Relaxed structures: HfS2

In a sheet of HfS2, a fraction x of the S atoms was replaced by Se. Every composition used one cell of 12 atoms with 8 of these sites, and the atoms and the in-plane lattice relaxed.

A sheet of HfS2, relaxed in LDA (Quantum ESPRESSO):
12
Lattice="-3.5762 6.1942 0 -3.5762 -6.1942 0 0 0 15.9572" pbc="T T F"
S -3.576 -2.065 6.54
S -5.364 1.032 6.54
S -1.788 1.032 6.54
S -3.576 4.129 6.54
Hf -1.788 -3.097 7.979
Hf -3.576 0 7.979
Hf 0 0 7.979
Hf -1.788 3.097 7.979
S -3.576 -4.129 9.417
S -5.364 -1.032 9.417
S -1.788 -1.032 9.417
S -3.576 2.065 9.417

A sheet of Hf4SeS7, relaxed in LDA (Quantum ESPRESSO):
12
Lattice="-3.5891 6.2165 0 -3.5891 -6.2165 0 0 0 15.8971" pbc="T T F"
S -3.582 -2.068 6.506
S -5.384 1.036 6.499
S -1.795 1.028 6.506
S -3.596 4.148 6.506
Hf -7.168 0.006 7.927
Hf -3.599 0.006 7.927
Hf -5.384 3.097 7.927
Hf -1.795 3.108 7.937
S -3.592 -4.143 9.364
S -5.384 -1.04 9.364
S -3.586 2.074 9.364
Se -1.795 -1.036 9.557

A sheet of Hf4Se5S3, relaxed in LDA (Quantum ESPRESSO):
12
Lattice="-3.6436 6.3088 0 -3.6436 -6.3088 0 0 0 15.9773" pbc="T T F"
Se -5.463 1.045 6.41
Se -1.824 1.045 6.41
Se -3.644 4.21 6.417
S -3.644 -2.094 6.614
Hf -3.644 -6.294 8.011
Hf -5.454 -3.161 8.01
Hf -1.833 -3.161 8.01
Hf -3.644 -0.001 8.001
S -3.644 -4.211 9.4
S -3.644 2.107 9.391
Se -5.472 -1.05 9.596
Se -1.815 -1.05 9.596

A sheet of Hf2Se3S, relaxed in LDA (Quantum ESPRESSO):
12
Lattice="-3.6574 6.3349 0 -3.6574 -6.3349 0 0 0 15.9973" pbc="T T F"
Se -5.49 1.053 6.415
Se -1.825 1.053 6.415
Se -3.657 4.228 6.415
S -3.657 -2.112 6.621
Hf -1.829 -3.167 7.999
Hf -3.657 0 7.999
Hf 0 0 7.999
Hf -1.829 3.167 7.999
S -3.657 2.112 9.377
Se -3.657 -4.228 9.582
Se -5.49 -1.053 9.582
Se -1.825 -1.053 9.582

A sheet of HfSe2, relaxed in LDA (Quantum ESPRESSO):
12
Lattice="-3.6879 6.3876 0 -3.6879 -6.3876 0 0 0 16.0374" pbc="T T F"
Se -3.688 -2.129 6.457
Se -5.532 1.065 6.457
Se -1.844 1.065 6.457
Se -3.688 4.258 6.457
Hf -1.844 -3.194 8.019
Hf -3.688 0 8.019
Hf 0 0 8.019
Hf -1.844 3.194 8.019
Se -3.688 -4.258 9.581
Se -5.532 -1.065 9.581
Se -1.844 -1.065 9.581
Se -3.688 2.129 9.581
